Orthorhombic La3SnO from first principles

The starting structure is a calculated one from the Alexandria database (agm003131452).

We optimised the atoms and lattice with plane-wave PBEsol in our DFT code, keeping the symmetry. For comparison we relaxed it with the machine-learned potential MACE-MPA-0.

Computing times, on virtual CPUs of a shared AMD EPYC server
Method | k-points | One run
PBEsol (our DFT code) | 9×9×9 | 81 s on 1 CPU
r2SCAN (VASP) | 9×9×9 | not given
HSE06 (our DFT code) | 7×7×7 | 1.8 min on 4 CPUs
MACE-MPA-0 | n/a | under 1 s on 1 CPU
One run is the wall time to compute the 5-atom cell from scratch, at fixed geometry with those k-points, plus any analysis of its bands, orbitals and charges, which differs between methods.

The plasma energy is the unscreened one, from the bands' slopes on the Fermi surface, which was sampled on a fine grid of its own, and not on the k-mesh. It is not the plasmon's energy, which is shifted by transitions between bands. Among metals that have been measured, Drude fits to optical data mostly come within 10% of such values for simple and noble metals. They are up to about 40% lower for transition metals and their compounds, and lower still for strongly correlated ones. The mean over directions is a root mean square. The resistivity is only the part that phonons cause in a perfect, ordered crystal, by the Boltzmann equation with harmonic phonons and no thermal expansion. In tests, half of 74 compounds measured 1.1 to 2 times r2SCAN's value, or 1.2 to 2.1 times PBEsol's, in part from their defects. A quarter measured more, carbides often several times as much, and a few about a third less than was computed. Oxides are less sure: in IrO₂, both functionals give only about a quarter of a clean crystal's value. With a mean free path under about 3 nm a real metal's resistivity begins to saturate. That is left out, and may be why PBEsol puts titanium's and vanadium's about 25% high. The mean over directions is the inverse of the mean conductivity, and is near a polycrystal's value.

data_La3SnO
_symmetry_space_group_name_H-M 'Imm2'
_symmetry_Int_Tables_number 44
_cell_length_a 4.312
_cell_length_b 5.151
_cell_length_c 12.117
_cell_angle_alpha 90
_cell_angle_beta 90
_cell_angle_gamma 90
loop_
_atom_site_label
_atom_site_fract_x
_atom_site_fract_y
_atom_site_fract_z
O1 0.5 0 0.4884
Sn1 0 0.5 0.2936
La1 0 0 0.0014
La2 0 0 0.5735
La3 0.5 0 0.2937

Property | Method and value
Formation energy (eV/atom) | PBEsol gives −1.493, MACE-MPA-0 gives −1.509
Volume per atom (Å³) | PBEsol gives 26.91, MACE-MPA-0 gives 28.31
Resistivity from phonons at 300 K (mean over directions), in μΩ cm | PBEsol gives 115
Drude plasma energy (mean over directions), in eV | PBEsol gives 2.80

It has no band gap in PBEsol, and the states at the Fermi level are mainly La d. It has none in HSE06 either.

At 0 K, PBEsol finds no imaginary vibration in a supercell of 135 atoms.